Relaxed structures: NaLiSiH6

One point defect at a time was put into NaLiSiH6: Li vacancy; Si vacancy; Na-on-Si antisite. The perfect cell has 72 atoms. Its lattice was held, and the atoms relaxed.

NaLiSiH6 (P312), relaxed in r2SCAN:
{"group": "P312", "cell": {"a": 4.654, "c": 4.668}, "sites": [["H", "6l", 0.3923, 0.0477, 0.6968], ["Li", "1d", "1/3", "2/3", 0.5], ["Na", "1a", 0, 0, 0], ["Si", "1f", "2/3", "1/3", 0.5]]}

NaLiSiH6 (P312), relaxed in PBEsol:
{"group": "P312", "cell": {"a": 4.639, "c": 4.692}, "sites": [["H", "6l", 0.2892, 0.0114, 0.6975], ["Li", "1f", "2/3", "1/3", 0.5], ["Na", "1c", "1/3", "2/3", 0], ["Si", "1b", 0, 0, 0.5]]}

A neutral Li vacancy in NaLiSiH6 (P312), 72-atom cell, spin-polarized, relaxed in r2SCAN:
{"group": "P312", "cell": {"a": 9.307, "c": 9.335}, "sites": [["H", "6l", 0.0264, 0.3415, 0.9059], ["H", "6l", 0.0294, 0.3384, 0.4014], ["H", "6l", 0.0295, 0.1901, 0.5984], ["H", "6l", 0.0393, 0.1936, 0.1029], ["H", "6l", 0.1602, 0.4698, 0.5983], ["H", "6l", 0.1663, 0.4721, 0.0997], ["H", "6l", 0.529, 0.1908, 0.5986], ["H", "6l", 0.5296, 0.1905, 0.0986], ["Li", "1b", 0, 0, 0.5], ["Li", "3j", 0.5006, 0.0012, 0], ["Li", "3k", 0.501, 0.0019, 0.5], ["Na", "2h", "1/3", "2/3", 0.2554], ["Na", "6l", 0.3291, 0.1629, 0.7534], ["Si", "1e", "2/3", "1/3", 0], ["Si", "1f", "2/3", "1/3", 0.5], ["Si", "3j", 0.1654, 0.3308, 0], ["Si", "3k", 0.1664, 0.3327, 0.5]]}

A neutral Li vacancy in NaLiSiH6 (P312), 72-atom cell, spin-polarized, relaxed in PBEsol:
{"group": "P312", "cell": {"a": 9.277, "c": 9.383}, "sites": [["H", "6l", 0.0242, 0.3408, 0.9055], ["H", "6l", 0.0276, 0.3385, 0.4011], ["H", "6l", 0.0278, 0.1883, 0.5989], ["H", "6l", 0.0377, 0.1902, 0.1032], ["H", "6l", 0.1602, 0.4715, 0.5986], ["H", "6l", 0.1659, 0.473, 0.0999], ["H", "6l", 0.5273, 0.189, 0.5989], ["H", "6l", 0.528, 0.1886, 0.0989], ["Li", "1b", 0, 0, 0.5], ["Li", "3j", 0.5002, 0.0004, 0], ["Li", "3k", 0.5009, 0.0019, 0.5], ["Na", "2h", "1/3", "2/3", 0.2547], ["Na", "6l", 0.3295, 0.1638, 0.7534], ["Si", "1e", "2/3", "1/3", 0], ["Si", "1f", "2/3", "1/3", 0.5], ["Si", "3j", 0.1648, 0.3296, 0], ["Si", "3k", 0.1664, 0.3328, 0.5]]}

A neutral Na-on-Si antisite in NaLiSiH6 (P312), 72-atom cell, spin-polarized, relaxed in r2SCAN:
{"group": "P312", "cell": {"a": 9.307, "c": 9.335}, "sites": [["H", "6l", 0.1425, 0.5029, 0.5987], ["H", "6l", 0.1426, 0.0077, 0.598], ["H", "6l", 0.1466, 0.5026, 0.097], ["H", "6l", 0.2123, 0.0968, 0.8568], ["H", "6l", 0.3641, 0.0061, 0.401], ["H", "6l", 0.367, 0.0057, 0.9006], ["H", "6l", 0.4935, 0.1326, 0.1011], ["H", "6l", 0.4935, 0.1366, 0.5977], ["Li", "1c", "1/3", "2/3", 0], ["Li", "1d", "1/3", "2/3", 0.5], ["Li", "3j", 0.3602, 0.1801, 0], ["Li", "3k", 0.3354, 0.1677, 0.5], ["Na", "1a", 0, 0, 0], ["Na", "2i", "2/3", "1/3", 0.2593], ["Na", "6l", 0.1458, 0.31, 0.249], ["Si", "1b", 0, 0, 0.5], ["Si", "3j", 0.0063, 0.5031, 0], ["Si", "3k", 0.0016, 0.5008, 0.5]]}

A neutral Na-on-Si antisite in NaLiSiH6 (P312), 72-atom cell, spin-polarized, relaxed in PBEsol:
{"group": "P312", "cell": {"a": 9.277, "c": 9.383}, "sites": [["H", "6l", 0.1442, 0.5027, 0.5992], ["H", "6l", 0.1443, 0.0086, 0.5993], ["H", "6l", 0.1488, 0.5024, 0.0972], ["H", "6l", 0.2149, 0.0951, 0.8547], ["H", "6l", 0.3628, 0.0067, 0.4008], ["H", "6l", 0.3655, 0.0064, 0.9001], ["H", "6l", 0.4926, 0.1332, 0.1022], ["H", "6l", 0.4933, 0.1381, 0.5981], ["Li", "1c", "1/3", "2/3", 0], ["Li", "1d", "1/3", "2/3", 0.5], ["Li", "3j", 0.3604, 0.1802, 0], ["Li", "3k", 0.3355, 0.1677, 0.5], ["Na", "1a", 0, 0, 0], ["Na", "2i", "2/3", "1/3", 0.259], ["Na", "6l", 0.1425, 0.3089, 0.2487], ["Si", "1b", 0, 0, 0.5], ["Si", "3j", 0.0069, 0.5034, 0], ["Si", "3k", 0.0018, 0.5009, 0.5]]}
